Relaxed structures from a DFT study of interstitial Si in GaSb (F-43m)

They can include metastable forms and reference structures, such as a clean host or a free molecule. Learned potentials proposed many of the starting structures, and made any amorphous part.

A periodic cell (Ga64Sb64Si, charge -1, atomic moments summing to 0.5 μB), relaxed in r2SCAN+rVV10:
129
Lattice="-12.2093 0 12.2093 0 12.2093 12.2093 -12.2093 12.2093 0" pbc="T T T"
Ga -6.1 3.055 3.045
Ga -12.193 9.162 3.048
Ga -12.225 15.217 3.036
Ga -9.149 6.115 3.053
Sb -4.578 4.584 4.577
Sb -7.626 7.65 4.575
Sb -10.667 10.702 4.559
Sb -13.743 13.725 4.589
Ga -6.101 0.002 6.102
Ga -9.154 3.058 6.101
Ga -3.043 3.069 6.109
Ga -12.21 6.11 6.104
Ga -6.105 6.113 6.098
Ga -0.122 6.221 6.098
Ga -15.239 9.177 6.099
Ga -9.158 9.177 6.103
Ga -12.2 12.193 6.109
Ga -10.294 16.381 7.238
Sb -10.578 13.696 7.517
Sb -7.628 4.585 7.63
Sb -10.678 7.636 7.625
Sb -4.568 7.64 7.62
Sb -13.731 10.689 7.633
Sb -7.614 10.705 7.61
Sb -16.78 13.738 7.625
Sb -13.708 16.773 7.652
Ga -6.1 3.05 9.15
Ga -15.259 6.107 9.149
Ga -3.04 6.104 9.145
Ga -18.294 9.163 9.14
Ga -6.105 9.164 9.137
Ga -9.167 12.196 9.142
Ga -12.165 15.122 9.109
Ga -9.152 0.006 9.16
Ga -12.209 3.055 9.158
Ga -9.156 6.111 9.158
Ga -12.208 9.153 9.154
Ga -15.261 12.209 9.161
Ga -6.097 15.216 9.169
Ga -9.164 18.427 9.272
Sb -10.678 4.58 10.684
Sb -13.734 7.626 10.681
Sb -7.623 7.639 10.678
Sb -16.783 10.676 10.669
Sb -10.686 10.689 10.677
Sb -4.579 10.689 10.676
Sb -19.835 13.742 10.683
Sb -13.743 13.734 10.689
Sb -7.647 13.726 10.688
Sb -16.786 16.805 10.664
Sb -10.709 16.77 10.656
Sb -13.736 19.849 10.683
Ga -12.203 0.028 12.232
Ga -15.265 3.079 12.208
Ga -18.321 6.12 12.205
Ga -12.202 6.109 12.207
Ga -15.258 9.155 12.205
Ga -9.15 9.176 12.187
Ga -3.056 9.164 12.21
Ga -18.306 12.195 12.191
Ga -12.213 12.209 12.207
Ga -6.104 12.211 12.206
Ga -21.35 15.28 12.218
Ga -15.22 15.294 12.168
Ga -9.163 15.28 12.201
Ga -18.316 18.301 12.208
Ga -12.2 18.314 12.2
Ga -21.355 9.23 12.258
Sb -16.682 13.693 13.631
Sb -13.729 4.596 13.746
Sb -16.79 7.636 13.729
Sb -10.668 7.652 13.705
Sb -13.72 10.675 13.73
Sb -7.624 10.685 13.735
Sb -10.68 13.739 13.728
Sb -4.574 13.742 13.728
Sb -13.719 16.805 13.735
Sb -7.629 16.796 13.731
Sb -16.784 19.837 13.732
Sb -10.67 19.85 13.724
Sb -13.731 22.897 13.734
Sb -19.842 10.743 13.774
Sb -22.849 13.736 13.757
Sb -19.769 16.729 13.757
Ga -9.135 6.107 15.204
Ga -18.309 9.177 15.25
Ga -12.194 9.161 15.242
Ga -18.271 15.01 15.224
Ga -15.27 6.12 15.263
Ga -15.241 12.193 15.252
Ga -9.153 12.212 15.255
Ga -3.053 12.21 15.258
Ga -12.205 15.259 15.258
Ga -15.261 18.301 15.268
Ga -18.313 21.357 15.261
Ga -21.285 12.298 15.36
Si -19.662 13.533 16.607
Sb -16.813 16.732 16.722
Sb -23.026 16.9 16.726
Sb -13.808 7.733 16.762
Sb -16.828 10.74 16.782
Sb -10.68 10.689 16.784
Sb -13.737 13.742 16.784
Sb -7.628 13.74 16.784
Sb -10.682 16.795 16.784
Sb -19.839 19.835 16.786
Sb -13.73 19.847 16.78
Sb -16.788 22.895 16.782
Sb -20.274 15.881 17.229
Ga -18.41 12.296 18.225
Ga -15.318 9.231 18.303
Ga -9.154 9.161 18.309
Ga -12.211 12.215 18.309
Ga -15.272 15.282 18.299
Ga -18.256 18.325 18.296
Sb -13.751 10.71 19.843
Sb -16.814 13.737 19.792
Sb -10.68 13.741 19.837
Sb -13.735 16.788 19.836
Sb -22.908 19.874 19.848
Sb -16.755 19.863 19.827
Sb -19.839 22.898 19.837
Sb -19.779 16.909 19.974
Ga -12.221 9.188 21.375
Ga -15.288 12.24 21.355
Sb -13.742 13.751 22.896
Sb -16.803 16.803 22.88
Sb -22.898 22.92 22.905
Sb -19.821 19.942 22.953

A periodic cell (Ga27Sb27Si, charge -1, atomic moments summing to 0.4 μB), relaxed in r2SCAN+rVV10:
55
Lattice="9.157 0 -9.157 0 9.157 -9.157 9.157 9.157 0" pbc="T T T"
Sb 16.735 16.776 -16.913
Sb 10.736 10.664 -16.769
Sb 13.879 13.694 -16.713
Ga 6.154 9.131 -15.277
Ga 9.214 12.188 -15.237
Ga 12.29 15.182 -15.229
Sb 10.621 7.573 -13.83
Sb 13.84 10.663 -13.758
Sb 7.689 10.637 -13.732
Sb 10.776 13.665 -13.688
Sb 16.863 13.711 -13.718
Sb 13.796 16.767 -13.726
Ga 6.174 6.078 -12.2
Ga 3.128 9.149 -12.2
Ga 9.219 9.12 -12.194
Ga 12.283 12.104 -12.174
Ga 6.161 12.174 -12.227
Ga 9.259 15.206 -12.193
Sb 13.148 8.438 -11.563
Sb 7.682 7.612 -10.657
Sb 4.639 10.681 -10.66
Sb 16.898 10.723 -10.691
Sb 13.78 13.711 -10.688
Sb 7.624 13.772 -10.716
Sb 10.74 16.789 -10.679
Sb 10.841 4.644 -10.592
Sb 10.704 10.652 -10.609
Si 12.851 6.705 -9.569
Ga 15.146 6.159 -9.315
Ga 6.165 3.035 -9.168
Ga 3.099 6.08 -9.156
Ga 9.13 12.222 -9.188
Ga 9.22 6.125 -9.098
Ga 6.165 9.146 -9.135
Ga 0.048 9.156 -9.147
Ga 3.157 12.195 -9.066
Ga 12.186 9.081 -8.99
Sb 10.687 13.725 -7.659
Sb 7.69 4.55 -7.631
Sb 4.615 7.624 -7.627
Sb 7.688 10.675 -7.606
Sb 13.789 10.671 -7.645
Sb 10.653 7.615 -7.444
Ga 9.082 15.249 -6.208
Ga 6.165 6.093 -6.131
Ga 3.086 9.135 -6.075
Ga 6.182 12.17 -6.075
Ga 12.231 12.193 -6.142
Ga 9.152 9.179 -5.992
Sb 4.658 4.535 -4.632
Sb 7.719 7.558 -4.564
Sb 10.748 10.7 -4.544
Ga 3.101 6.052 -3.172
Ga 6.346 9.155 -3.08
Ga 0.152 3.124 -2.981

A periodic cell (Ga27Sb27Si, charge -1, atomic moments summing to 0.4 μB), relaxed in r2SCAN+rVV10:
55
Lattice="9.157 0 -9.157 0 9.157 -9.157 9.157 9.157 0" pbc="T T T"
Ga 9.181 9.168 -18.235
Ga 12.104 12.155 -18.097
Sb 13.753 13.715 -16.778
Sb 16.812 16.734 -16.779
Sb 10.612 10.642 -16.555
Ga 6.145 9.132 -15.279
Ga 9.127 12.234 -15.11
Sb 13.784 16.746 -13.782
Sb 10.763 7.525 -13.669
Sb 7.703 10.589 -13.701
Sb 13.766 10.643 -13.719
Sb 16.81 13.676 -13.722
Sb 10.727 13.757 -13.671
Ga 9.251 9.079 -12.186
Ga 6.347 12.161 -12.174
Ga 12.262 12.186 -12.191
Ga 15.285 15.221 -12.223
Ga 9.339 15.372 -12.083
Sb 13.756 7.592 -10.677
Sb 7.597 7.659 -10.716
Sb 10.718 10.671 -10.668
Sb 13.77 13.725 -10.652
Sb 7.744 13.782 -10.676
Sb 10.656 4.538 -10.598
Sb 16.8 10.649 -10.642
Sb 10.888 16.91 -10.535
Si 3.657 9.746 -9.423
Ga 5.963 9.194 -9.298
Ga 9.092 6.114 -9.172
Ga 6.131 15.217 -9.161
Ga 6.133 3.034 -9.122
Ga 12.232 9.118 -9.146
Ga 9.186 12.194 -9.13
Ga 3.154 6.077 -9.032
Sb 7.551 10.66 -7.742
Sb 7.665 4.552 -7.588
Sb 10.658 7.613 -7.647
Sb 13.747 10.661 -7.614
Sb 10.714 13.705 -7.595
Sb 4.738 7.545 -7.508
Ga 9.045 9.126 -6.195
Ga 3.063 3.018 -6.062
Ga 0.027 6.069 -6.065
Ga 12.201 6.087 -6.124
Ga 3.12 9.039 -6.064
Ga 6.122 12.166 -6.11
Ga 6.165 6.002 -6.009
Sb 10.574 10.63 -4.68
Sb 4.664 4.488 -4.539
Sb 7.694 7.581 -4.533
Ga 12.224 9.14 -3.201
Ga 3.111 5.965 -2.989
Ga 6.148 9.113 -3.041
Ga 9.178 12.155 -3.025
Sb 3.994 2.29 -2.284

A periodic cell (Ga64Sb64Si, charge +1, atomic moments summing to 0.4 μB), relaxed in r2SCAN+rVV10:
129
Lattice="-12.2093 0 12.2093 0 12.2093 12.2093 -12.2093 12.2093 0" pbc="T T T"
Ga -0.001 3.045 3.047
Ga -3.099 6.061 3.026
Ga -6.116 9.155 3.047
Ga -9.161 12.204 3.048
Sb -4.606 4.555 4.573
Sb -7.635 7.627 4.573
Sb -10.688 10.683 4.574
Sb -13.738 13.735 4.574
Ga -3.061 3.044 6.095
Ga -6.11 6.102 6.097
Ga -9.16 9.154 6.091
Ga -3.081 9.169 6.121
Ga -12.211 12.208 6.098
Ga -12.203 18.297 6.113
Sb -7.635 4.556 7.602
Sb -10.688 7.625 7.614
Sb -4.585 7.624 7.626
Sb -13.742 10.682 7.62
Sb -7.633 10.683 7.614
Sb -16.815 13.731 7.603
Sb -10.685 13.736 7.622
Sb -13.751 16.79 7.618
Ga -6.113 3.044 9.148
Ga -9.182 6.061 9.111
Ga -12.237 9.126 9.131
Ga -6.09 9.168 9.129
Ga -15.302 12.191 9.117
Ga -9.124 12.23 9.136
Ga -12.205 15.283 9.127
Ga -3.055 6.106 9.154
Ga -3.056 12.206 9.154
Ga -9.16 18.307 9.155
Ga -12.212 21.36 9.163
Sb -7.573 7.551 10.587
Sb -10.709 10.68 10.642
Sb -13.824 13.807 10.595
Sb -10.69 4.566 10.674
Sb -13.764 7.622 10.654
Sb -16.799 10.682 10.676
Sb -4.572 10.676 10.677
Sb -19.844 13.735 10.68
Sb -7.621 13.738 10.687
Sb -16.8 16.79 10.667
Sb -10.687 16.787 10.679
Sb -13.737 19.834 10.681
Ga -9.001 9.104 12.115
Ga -12.296 12.34 12.121
Ga -9.161 3.045 12.208
Ga -12.264 6.074 12.155
Ga -15.287 9.126 12.18
Ga -18.32 12.208 12.207
Ga -6.069 12.22 12.195
Ga -0.002 12.205 12.207
Ga -15.292 15.283 12.213
Ga -9.148 15.269 12.197
Ga -3.058 15.253 12.2
Ga -18.305 18.297 12.215
Ga -12.211 18.31 12.208
Ga -6.115 18.305 12.203
Ga -15.256 21.361 12.207
Ga -9.162 21.362 12.207
Si -10.999 10.264 13.421
Sb -13.744 4.566 13.729
Sb -16.803 7.625 13.729
Sb -10.722 7.589 13.698
Sb -19.844 10.683 13.73
Sb -13.777 10.681 13.709
Sb -7.571 10.666 13.718
Sb -22.895 13.734 13.733
Sb -16.798 13.738 13.733
Sb -4.575 13.739 13.74
Sb -10.703 13.758 13.714
Sb -19.847 16.787 13.731
Sb -13.74 16.787 13.731
Sb -7.634 16.784 13.737
Sb -16.783 19.834 13.729
Sb -10.687 19.839 13.731
Sb -13.735 22.89 13.733
Ga -9.235 12.116 15.184
Ga -15.284 12.233 15.293
Ga -3.051 12.204 15.256
Ga -6.136 15.231 15.265
Ga -18.319 15.263 15.267
Ga -12.221 15.27 15.269
Ga -21.344 18.317 15.284
Ga -15.263 18.307 15.259
Ga -9.165 18.311 15.253
Ga -18.283 21.35 15.275
Ga -12.211 21.362 15.256
Ga -12.309 9.105 15.417
Sb -7.693 13.685 16.724
Sb -13.833 7.552 16.847
Sb -16.805 10.684 16.785
Sb -10.704 10.665 16.847
Sb -19.848 13.734 16.781
Sb -13.732 13.739 16.797
Sb -22.896 16.787 16.781
Sb -16.79 16.787 16.786
Sb -10.68 16.783 16.784
Sb -13.736 19.838 16.78
Sb -19.83 19.851 16.798
Sb -16.786 22.9 16.792
Ga -18.318 12.215 18.31
Ga -12.225 12.22 18.35
Ga -6.14 12.216 18.278
Ga -9.151 15.231 18.282
Ga -21.362 15.262 18.309
Ga -15.269 15.259 18.313
Ga -18.314 18.307 18.314
Ga -12.215 18.305 18.303
Ga -21.354 21.35 18.343
Ga -15.264 21.355 18.306
Sb -13.742 10.676 19.847
Sb -16.79 13.733 19.838
Sb -10.678 13.74 19.843
Sb -19.842 16.787 19.838
Sb -13.737 16.785 19.834
Sb -22.899 19.834 19.845
Sb -16.793 19.843 19.835
Sb -19.836 22.9 19.841
Ga -15.282 18.296 21.346
Ga -9.163 12.204 21.367
Ga -18.315 15.259 21.359
Ga -12.218 15.252 21.361
Ga -18.322 21.355 21.363
Sb -13.737 13.729 22.891
Sb -16.793 16.784 22.891
Sb -19.847 19.837 22.892
Sb -22.895 22.891 22.892

A periodic cell (Ga64Sb64Si, charge +1, atomic moments summing to 0.5 μB), relaxed in r2SCAN+rVV10:
129
Lattice="-12.2093 0 12.2093 0 12.2093 12.2093 -12.2093 12.2093 0" pbc="T T T"
Ga -0.002 -0.002 0.002
Ga -3.048 -0.001 3.048
Ga -6.149 9.181 3.095
Ga -9.162 12.214 3.062
Ga -3.154 6.065 3.175
Sb -4.659 4.507 4.638
Sb -7.653 7.628 4.585
Sb -10.686 10.684 4.577
Sb -13.733 13.741 4.571
Ga -6.133 6.115 6.127
Ga -15.256 9.158 6.1
Ga -9.157 9.164 6.105
Ga -12.201 12.214 6.101
Ga -6.11 12.213 6.111
Ga -15.247 15.241 6.121
Ga -9.147 15.254 6.113
Ga -12.197 18.291 6.144
Ga -3.081 9.181 6.156
Sb -7.637 4.561 7.626
Sb -10.677 7.629 7.612
Sb -4.587 7.626 7.646
Sb -13.732 10.689 7.622
Sb -7.63 10.684 7.631
Sb -16.792 13.731 7.629
Sb -10.681 13.738 7.632
Sb -13.74 16.777 7.648
Ga -9.135 6.115 9.131
Ga -12.163 9.181 9.12
Ga -15.252 12.215 9.143
Ga -6.114 15.251 9.146
Ga -6.106 9.161 9.157
Ga -0.005 9.156 9.162
Ga -9.148 12.214 9.15
Ga -3.063 12.212 9.162
Ga -18.311 15.259 9.16
Ga -12.204 15.251 9.164
Ga -15.264 18.311 9.166
Ga -9.159 18.307 9.159
Sb -10.623 4.51 10.607
Sb -13.727 7.64 10.627
Sb -16.835 10.718 10.636
Sb -7.617 7.627 10.676
Sb -10.666 10.689 10.678
Sb -4.579 10.683 10.685
Sb -19.842 13.731 10.677
Sb -13.738 13.731 10.684
Sb -7.631 13.738 10.681
Sb -16.786 16.784 10.687
Sb -10.687 16.788 10.684
Sb -13.737 19.841 10.684
Ga -12.084 6.067 12.114
Ga -15.321 9.186 12.156
Ga -9.106 9.182 12.182
Ga -3.053 9.156 12.209
Ga -18.326 12.216 12.216
Ga -12.198 12.207 12.193
Ga -6.101 12.213 12.201
Ga -21.347 15.241 12.222
Ga -15.26 15.258 12.212
Ga -9.167 15.25 12.202
Ga -3.091 15.254 12.17
Ga -18.309 18.311 12.21
Ga -12.211 18.312 12.209
Ga -6.132 18.287 12.195
Ga -9.163 21.367 12.212
Si -13.846 7.363 13.625
Sb -13.748 4.562 13.724
Sb -16.85 7.638 13.745
Sb -10.605 7.626 13.718
Sb -19.851 10.692 13.736
Sb -13.753 10.688 13.722
Sb -7.617 10.699 13.739
Sb -22.898 13.74 13.736
Sb -16.788 13.732 13.734
Sb -10.689 13.729 13.735
Sb -4.575 13.736 13.733
Sb -19.827 16.778 13.734
Sb -13.736 16.788 13.734
Sb -7.649 16.779 13.735
Sb -16.787 19.841 13.734
Sb -10.686 19.842 13.734
Sb -13.736 22.895 13.734
Ga -12.245 9.089 15.232
Ga -6.142 15.227 15.242
Ga -6.099 9.159 15.256
Ga -15.282 12.207 15.276
Ga -9.175 12.191 15.258
Ga -24.38 15.272 15.296
Ga -18.309 15.253 15.267
Ga -12.216 15.255 15.256
Ga -21.327 18.295 15.279
Ga -15.261 18.312 15.259
Ga -9.169 18.312 15.26
Ga -12.211 21.366 15.26
Sb -16.795 10.685 16.803
Sb -10.707 10.662 16.764
Sb -19.839 13.737 16.79
Sb -13.736 13.729 16.784
Sb -7.65 13.715 16.785
Sb -22.871 16.804 16.809
Sb -16.787 16.788 16.785
Sb -10.69 16.783 16.783
Sb -13.736 19.841 16.786
Sb -19.831 19.852 16.794
Sb -16.784 22.896 16.785
Sb -13.757 7.621 16.865
Ga -9.173 9.157 18.3
Ga -12.212 12.191 18.297
Ga -6.107 12.202 18.309
Ga -15.269 15.252 18.306
Ga -9.169 15.251 18.305
Ga -18.311 18.308 18.313
Ga -12.211 18.312 18.306
Sb -16.789 13.737 19.839
Sb -10.688 13.717 19.823
Sb -19.839 16.792 19.84
Sb -13.736 16.781 19.826
Sb -22.889 19.848 19.847
Sb -16.787 19.846 19.835
Sb -19.856 22.89 19.824
Sb -13.732 10.698 19.854
Ga -12.228 15.229 21.334
Ga -15.276 18.29 21.342
Ga -18.337 21.356 21.343
Ga -9.164 12.203 21.361
Sb -13.738 13.735 22.895
Sb -16.809 16.792 22.872
Sb -19.845 19.845 22.892
Sb -22.895 22.896 22.894

A periodic cell (Ga64Sb64Si, charge +1, atomic moments summing to 0.5 μB), relaxed in r2SCAN+rVV10:
129
Lattice="-12.2093 0 12.2093 0 12.2093 12.2093 -12.2093 12.2093 0" pbc="T T T"
Ga -0.008 0.002 0.01
Ga -3.043 3.043 0.009
Ga -6.088 6.073 0.042
Ga -9.191 9.181 0.057
Ga -3.04 0.003 3.042
Ga -0.008 3.042 3.045
Ga -6.097 3.037 3.062
Ga -9.156 6.1 3.065
Ga -3.054 6.094 3.056
Ga -12.206 9.162 3.055
Ga -6.109 9.155 3.061
Ga -9.167 12.216 3.063
Sb -4.581 4.577 4.582
Sb -7.63 7.631 4.583
Sb -10.682 10.684 4.583
Sb -13.735 13.736 4.577
Ga -9.152 3.043 6.11
Ga -3.06 3.038 6.097
Ga -12.198 6.1 6.107
Ga -6.106 6.101 6.107
Ga -0.036 6.073 6.091
Ga -15.202 9.181 6.07
Ga -9.156 9.156 6.106
Ga -3.059 9.155 6.108
Ga -12.202 12.216 6.098
Ga -6.108 12.207 6.109
Ga -9.185 15.262 6.077
Sb -7.631 4.576 7.631
Sb -10.68 7.63 7.632
Sb -4.581 7.631 7.63
Sb -13.719 10.697 7.634
Sb -7.63 10.684 7.631
Sb -16.792 13.729 7.63
Sb -10.677 13.739 7.631
Sb -13.757 16.775 7.634
Ga -12.233 15.238 9.141
Ga -12.202 3.039 9.165
Ga -6.11 3.042 9.152
Ga -15.223 6.076 9.174
Ga -9.155 6.1 9.156
Ga -3.066 6.099 9.156
Ga -18.293 9.127 9.179
Ga -12.202 9.156 9.153
Ga -6.105 9.156 9.156
Ga -0.053 9.18 9.195
Ga -15.261 12.206 9.151
Ga -9.152 12.208 9.153
Ga -3.063 12.216 9.168
Ga -9.242 18.289 9.249
Sb -10.681 4.577 10.681
Sb -13.726 7.637 10.685
Sb -7.631 7.63 10.68
Sb -16.774 10.694 10.696
Sb -10.678 10.686 10.681
Sb -4.582 10.684 10.683
Sb -19.841 13.729 10.679
Sb -13.742 13.726 10.686
Sb -7.63 13.741 10.676
Sb -10.743 16.734 10.736
Sb -16.794 16.779 10.679
Sb -13.758 19.834 10.69
Ga -9.165 3.038 12.202
Ga -12.207 6.095 12.208
Ga -6.106 6.099 12.198
Ga -15.258 9.148 12.213
Ga -9.151 9.156 12.204
Ga -3.053 9.162 12.208
Ga -18.32 12.206 12.21
Ga -12.208 12.202 12.207
Ga -6.097 12.216 12.204
Ga -9.142 15.243 12.225
Ga -15.267 15.257 12.206
Ga -12.229 18.326 12.229
Sb -13.734 4.581 13.736
Sb -16.785 7.637 13.745
Sb -10.683 7.635 13.728
Sb -13.736 10.68 13.735
Sb -7.631 10.694 13.723
Sb -22.895 13.735 13.736
Sb -16.787 13.726 13.73
Sb -10.685 13.731 13.737
Sb -4.575 13.735 13.736
Sb -19.838 16.774 13.716
Sb -13.735 16.779 13.735
Sb -16.779 19.834 13.712
Sb -13.734 22.889 13.735
Sb -19.838 10.698 13.754
Sb -7.634 16.773 13.757
Sb -10.69 19.834 13.757
Ga -9.172 6.073 15.226
Ga -6.062 9.178 15.211
Ga -18.328 15.239 15.241
Ga -15.241 18.327 15.24
Ga -12.216 9.144 15.252
Ga -15.264 12.202 15.263
Ga -9.149 12.21 15.255
Ga -12.206 15.258 15.266
Sb -16.732 16.736 16.728
Sb -19.827 19.844 16.708
Sb -13.742 7.635 16.787
Sb -16.791 10.686 16.791
Sb -10.704 10.7 16.766
Sb -19.84 13.738 16.794
Sb -13.733 13.73 16.786
Sb -7.63 13.726 16.794
Sb -22.91 16.792 16.772
Sb -10.678 16.78 16.794
Sb -13.713 19.834 16.779
Sb -16.767 22.889 16.772
Ga -18.22 18.29 18.228
Ga -9.188 9.144 18.281
Ga -12.215 12.21 18.321
Ga -15.244 15.243 18.327
Ga -18.288 24.409 18.292
Sb -13.752 10.697 19.839
Sb -16.794 13.741 19.841
Sb -10.679 13.728 19.841
Sb -19.842 16.79 19.836
Sb -13.717 16.774 19.837
Si -19.852 19.728 19.83
Sb -16.702 19.844 19.826
Sb -19.841 22.899 19.84
Sb -22.972 19.844 19.854
Ga -18.286 15.271 21.393
Ga -21.39 24.411 21.392
Sb -13.735 13.735 22.896
Sb -16.77 16.795 22.911
Sb -22.908 22.888 22.911
Sb -19.853 19.842 22.98

A periodic cell (Ga27Sb27Si, charge +2), relaxed in r2SCAN+rVV10:
55
Lattice="9.157 0 -9.157 0 9.157 -9.157 9.157 9.157 0" pbc="T T T"
Ga 12.126 12.123 -18.255
Ga 15.312 15.293 -18.264
Sb 13.705 13.717 -16.758
Sb 16.804 16.829 -16.77
Sb 10.607 10.627 -16.737
Sb 10.628 7.686 -13.783
Sb 7.673 10.634 -13.802
Sb 13.711 10.67 -13.742
Sb 10.675 13.713 -13.736
Sb 16.776 13.738 -13.748
Sb 13.731 16.776 -13.743
Ga 12.131 6.157 -12.293
Ga 6.157 12.133 -12.285
Ga 9.136 9.152 -12.192
Ga 12.206 12.201 -12.215
Ga 15.243 15.241 -12.218
Sb 10.639 4.573 -10.684
Sb 7.607 7.614 -10.708
Sb 13.718 7.642 -10.693
Sb 4.571 10.633 -10.694
Sb 10.677 10.677 -10.71
Sb 16.766 10.682 -10.688
Sb 7.65 13.713 -10.706
Sb 13.72 13.728 -10.701
Sb 10.68 16.768 -10.689
Ga 15.238 12.211 -9.177
Ga 12.207 15.24 -9.172
Ga 9.121 6.128 -9.143
Ga 6.124 9.128 -9.142
Ga 12.169 9.161 -9.143
Ga 9.164 12.17 -9.148
Sb 7.604 4.573 -7.66
Sb 4.567 7.611 -7.655
Sb 13.726 10.682 -7.65
Sb 10.664 7.625 -7.639
Sb 7.628 10.669 -7.638
Sb 10.674 13.733 -7.645
Ga 9.133 3.082 -6.121
Ga 6.123 6.121 -6.132
Ga 12.159 6.122 -6.088
Ga 3.075 9.14 -6.127
Ga 9.142 9.138 -6.121
Ga 15.216 9.153 -6.116
Ga 6.119 12.163 -6.098
Ga 12.178 12.178 -6.122
Ga 9.149 15.231 -6.12
Sb 4.579 4.57 -4.618
Sb 7.628 7.623 -4.593
Sb 10.66 10.665 -4.606
Ga 9.166 6.115 -3.089
Ga 12.168 9.133 -3.092
Ga 6.12 9.154 -3.089
Ga 9.137 12.17 -3.09
Si 4.539 4.537 -1.511
Ga 9.146 9.146 -0.05

A periodic cell (Ga27Sb27Si, charge +2), relaxed in HSE06:
55
Lattice="9.157 0 -9.157 0 9.157 -9.157 9.157 9.157 0" pbc="T T T"
Sb 10.661 10.694 -16.785
Sb 13.727 13.745 -16.811
Sb 16.787 16.799 -16.789
Ga 9.162 6.137 -15.278
Ga 12.164 9.149 -15.283
Sb 10.671 7.639 -13.717
Sb 13.72 10.647 -13.719
Sb 7.611 10.699 -13.722
Sb 10.646 13.746 -13.713
Si 13.704 13.706 -13.696
Sb 16.802 13.739 -13.731
Sb 13.724 16.813 -13.726
Ga 9.162 3.036 -12.176
Ga 12.2 6.113 -12.2
Ga 15.285 9.146 -12.162
Ga 9.146 9.178 -12.227
Ga 6.172 6.176 -12.126
Ga 12.129 12.142 -12.122
Sb 10.671 4.604 -10.673
Sb 13.714 7.641 -10.673
Sb 4.572 10.696 -10.685
Sb 16.784 10.695 -10.663
Sb 7.609 13.743 -10.687
Sb 10.658 16.812 -10.66
Sb 7.655 7.702 -10.633
Sb 10.613 10.655 -10.606
Sb 13.714 13.746 -10.638
Ga 12.176 3.036 -9.162
Ga 15.279 6.139 -9.168
Ga 9.141 0.015 -9.141
Ga 6.122 3.044 -9.129
Ga 3.008 6.149 -9.126
Ga 9.151 6.103 -9.141
Ga 6.065 9.182 -9.139
Ga 12.231 9.177 -9.137
Ga 9.142 12.266 -9.138
Sb 7.67 10.665 -7.663
Sb 7.62 4.611 -7.614
Sb 4.578 7.641 -7.617
Sb 10.634 7.706 -7.647
Sb 13.727 10.702 -7.609
Sb 10.686 13.745 -7.606
Ga 12.133 6.173 -6.168
Ga 6.143 12.157 -6.152
Ga 6.124 0.01 -6.12
Ga 9.134 3.042 -6.114
Ga 3.056 3.067 -6.084
Ga 6.089 6.112 -6.086
Ga 9.142 9.181 -6.056
Sb 4.566 4.597 -4.564
Sb 7.618 7.637 -4.573
Sb 10.687 10.7 -4.57
Ga 6.086 3.066 -3.052
Ga 3.017 0.01 -3.015
Ga 9.13 6.145 -3.007

A periodic cell (Ga27Sb27Si, charge +1, net moment 1 μB), relaxed in HSE06:
55
Lattice="9.157 0 -9.157 0 9.157 -9.157 9.157 9.157 0" pbc="T T T"
Ga 18.235 18.25 -18.297
Ga 12.063 12.159 -18.118
Sb 16.684 16.709 -16.828
Sb 10.551 10.588 -16.691
Sb 13.688 13.699 -16.691
Ga 18.243 15.244 -15.274
Ga 15.21 18.243 -15.275
Ga 12.206 9.148 -15.227
Ga 15.249 12.179 -15.191
Ga 12.171 15.248 -15.182
Sb 10.582 7.668 -13.774
Sb 7.655 10.579 -13.791
Sb 13.714 10.659 -13.686
Sb 10.668 13.709 -13.674
Sb 16.768 13.738 -13.691
Sb 13.713 16.772 -13.683
Ga 12.113 6.19 -12.263
Ga 15.249 9.134 -12.176
Ga 6.217 12.106 -12.248
Ga 12.194 12.179 -12.158
Ga 18.277 12.173 -12.183
Ga 9.163 15.243 -12.165
Ga 15.232 15.239 -12.161
Ga 9.133 9.139 -12.146
Sb 10.628 4.578 -10.66
Sb 13.687 7.627 -10.671
Sb 7.653 13.683 -10.66
Sb 7.6 7.612 -10.639
Sb 4.526 10.623 -10.636
Sb 10.667 10.659 -10.64
Sb 16.753 10.671 -10.645
Sb 13.71 13.718 -10.642
Sb 10.668 16.77 -10.63
Ga 3.04 6.083 -9.114
Ga 9.113 6.117 -9.075
Ga 6.127 9.137 -9.068
Ga 12.179 9.133 -9.109
Ga 9.163 12.174 -9.097
Ga 15.23 12.191 -9.121
Sb 7.593 4.565 -7.6
Sb 4.56 7.614 -7.591
Sb 10.671 7.614 -7.572
Sb 7.628 10.682 -7.561
Sb 13.71 10.665 -7.599
Sb 10.669 13.729 -7.583
Ga 9.124 3.068 -6.054
Ga 6.123 6.111 -6.075
Ga 9.139 9.125 -6.056
Ga 12.175 12.168 -6.07
Sb 4.556 4.554 -4.56
Sb 7.628 7.611 -4.522
Sb 10.647 10.67 -4.546
Ga 12.147 9.126 -3.041
Si 4.28 4.145 -1.751
Ga 5.995 5.983 -0.045
